Relaxed structures: NbMo2

In NbMo2, a fraction x of the Mo atoms was replaced by W. Every composition used one cell of 6 atoms with 4 of these sites, and the atoms and the lattice relaxed.

NbMoW (P-3m1), relaxed in PBE (Quantum ESPRESSO):
{"group": "P-3m1", "cell": {"a": 4.536, "c": 5.567}, "sites": [["Mo", "2d", "1/3", "2/3", 0.169], ["Nb", "1a", 0, 0, 0], ["Nb", "1b", 0, 0, 0.5], ["W", "2d", "1/3", "2/3", 0.6686]]}

NbW2 (P-3m1), relaxed in PBE (Quantum ESPRESSO):
{"group": "P-3m1", "cell": {"a": 4.555, "c": 2.778}, "sites": [["Nb", "1a", 0, 0, 0], ["W", "2d", "1/3", "2/3", 0.3366]]}
